Computed properties of MoSn4S10 (P-3m1)

The starting structure is that of SnS2 (P-3m1), with 1/5 of the Sn replaced by Mo in one ordered arrangement.

How was it computed?
Structure relaxed by rVV10 in our DFT code.

Computing times, on virtual CPUs of a shared Intel Xeon (Granite Rapids) server
Method | k-points | One run
rVV10 (our DFT code) | 10×10×1 | 91 s on 1 CPU
r2SCAN+rVV10 (VASP) | 10×10×1 | not given
One run is the wall time to compute the 15-atom cell from scratch, at fixed geometry with those k-points, plus any analysis of its bands, orbitals and charges, which differs between methods.

A machine-learned potential finds that this structure, once disturbed, distorts and gains at least 24 meV per atom. The density of states is a broadened average over interpolated bands, and can be 20% or more from the value at the Fermi level itself. The formation energy's elemental references include the S8 molecule. The geometry comes from the rVV10 functional, which tends to make lattice constants too large, by up to about 3%. A review of the runs doubts the density of states, as the average over energy may be far from the value at the Fermi level itself, and can even change the other way.

Where are the atoms?
The crystal is trigonal, P-3m1 (No. 164), with a = 3.662 Å, c = 29.145 Å. Its sites are S 2d (2/3, 1/3, 0.2544), 2d (1/3, 2/3, 0.1542), 2d (2/3, 1/3, 0.0502), 2d (1/3, 2/3, 0.3585), 2d (2/3, 1/3, 0.4529); Mo 1b (0, 0, 1/2); Sn 2c (0, 0, 0.3064), 2c (0, 0, 0.1022).

What does the calculation predict?
Method | Formation energy (eV/atom) | Volume per atom (Å³) | Density of states within 0.4 eV of E_F (states/eV per atom) | Highest phonon at Γ (cm⁻¹)
rVV10 | −0.488 | 22.56 | 0.23 | 346

It has no band gap in rVV10, and the states at the Fermi level are mainly Mo d. Local-orbital vdW-DF-cx in the program SIESTA disagrees on the formation energy, giving −0.650 eV/atom.

What is known of its stability?
At 0 K, rVV10 finds it unstable, with imaginary vibration at the zone centre (down to 135i cm⁻¹).